Crystal record: Mg3CdZn2O6 (Pm)

The starting structure is that of ZnO (F-43m), with 1/2 of the Zn replaced by Mg and 1/6 of the Zn replaced by Cd in one ordered arrangement.

VASP relaxed the cell in r2SCAN, with PBE PAW potentials (O, Mg, Zn, Cd), a 520 eV cutoff, Gaussian smearing of 0.02 eV. That geometry also served for the hybrid HSE06@PBE (GPAW). A copy was also relaxed with PBE (VASP).

Computing times, on virtual CPUs of a shared server
Method | k-points | One run
r2SCAN (VASP) | 5×8×3 | not given
r2SCAN (GPAW) | 5×8×3 | 8.5 min on 8 CPUs
PBE (VASP) | 5×8×3 | not given
mBJ (VASP) | 5×8×3 | not given
HSE06@PBE (GPAW) | 3×4×2 | 3.6 min on 4 CPUs
One run is the wall time to compute the 12-atom cell from scratch, at fixed geometry with those k-points, plus any analysis of its bands, orbitals and charges, which differs between methods.

The crystal is monoclinic (Pm). Its primitive cell in POSCAR format:
Mg3CdZn2O6
1.0
-5.6984 0 0.0018
0 -3.2726 0
-0.0026 0 8.053
O Mg Zn Cd
6 3 2 1
Direct
0.6671 0 0.0869
0.3606 0 0.4354
0.9982 0 0.744
0.1635 0.5 0.0566
0.8086 0.5 0.4201
0.5056 0.5 0.759
0.9927 0 0.9892
0.6679 0 0.3356
0.5027 0.5 0.0023
0.3387 0 0.6774
0.8298 0.5 0.6643
0.1646 0.5 0.3292

Mg has 4 O at 1.93 to 2.01 Å; Zn has 4 O at 1.95 to 2.01 Å; Cd has 4 O at 2.16 to 2.19 Å.

Method | Band gap (eV) | Formation energy (eV/atom) | Volume per atom (Å³) | Harmonic-mean electron mass (m_e)
r2SCAN | 1.71 | −2.176 | 12.51 | 0.270
HSE06@PBE | 2.91 | n/a | n/a | n/a
PBE | 1.21 | −1.945 | 12.98 | 0.227

In r2SCAN the gap is direct; the valence edge is mainly O p and Zn d; the conduction edge is mainly O s and Zn s. mBJ in the program VASP disagrees on the harmonic-mean electron mass, giving 0.403 m_e.

At 0 K, the machine-learned potential SevenNet-0 finds no imaginary vibration in a supercell of 24 atoms.